PbGeAs2 (Fdd2)

This crystal was modelled from CdSnAs2 (I-42d) by replacing Sn by Ge, then replacing Cd by Pb.

The geometry is from PBEsol (GPAW, 550 eV cutoff) under symmetry constraints. Single-point runs followed with the hybrid HSE06 (VASP). Values from the machine-learned potential PET-OMat-S and N12 (VASP) follow a separate relaxation.

Computing times, on virtual CPUs of a shared Intel Xeon server
Method | k-points | One run
PBEsol (GPAW) | 8×8×8 | 3.1 min on 6 CPUs
N12 (VASP) | 8×8×8 | not given
HSE06 (VASP) | 8×8×8 | not given
PET-OMat-S | n/a | under 1 s on 1 CPU
One run is the wall time to compute the 8-atom cell from scratch, at fixed geometry with those k-points, plus any analysis of its bands, orbitals and charges, which differs between methods. HSE06 (VASP) takes its exact exchange from every second k-point along each axis.

The cell's proportions changed by 61% as it relaxed. HSE06 tends to make a metal's bands too wide and its moments too large, so a GGA is often nearer to measurement. N12 is a nonseparable gradient functional of the Minnesota family, fitted to molecules and solids. The density of states is a broadened average over interpolated bands, and can be 20% or more from the value at the Fermi level itself.

The crystal is orthorhombic (Fdd2). Its primitive cell in extended XYZ format, in Å:
8
Lattice="-2.8738 2.8738 4.4651 2.8738 -2.8738 4.4651 3.7887 3.7887 -4.4651" pbc="T T T"
As 1.79 1.641 3.65
As 4.972 2.248 1.417
As 1.998 2.148 -0.815
As -1.184 1.541 5.882
Pb 0.457 3.331 1.743
Pb 0 0 8.44
Ge 3.331 0.457 2.12
Ge 0 0 4.353

Method | Formation energy (eV/atom) | Volume per atom (Å³) | Bulk modulus (GPa) | Density of states at E_F (states/eV per atom)
PBEsol | 0.053 | 24.31 | n/a | 0.37
HSE06 | n/a | n/a | n/a | 0.30
PET-OMat-S | 0.023 | 27.21 | 39 | n/a
N12 | 0.069 | 26.01 | n/a | 0.12

It has no band gap in PBEsol. It has none in HSE06 either. r2SCAN in the program VASP has no result, as it relaxes the crystal to another structure.

At 0 K, PET-OMat-S finds no imaginary vibration in a supercell of 64 atoms. In PBEsol it is unstable against its elements.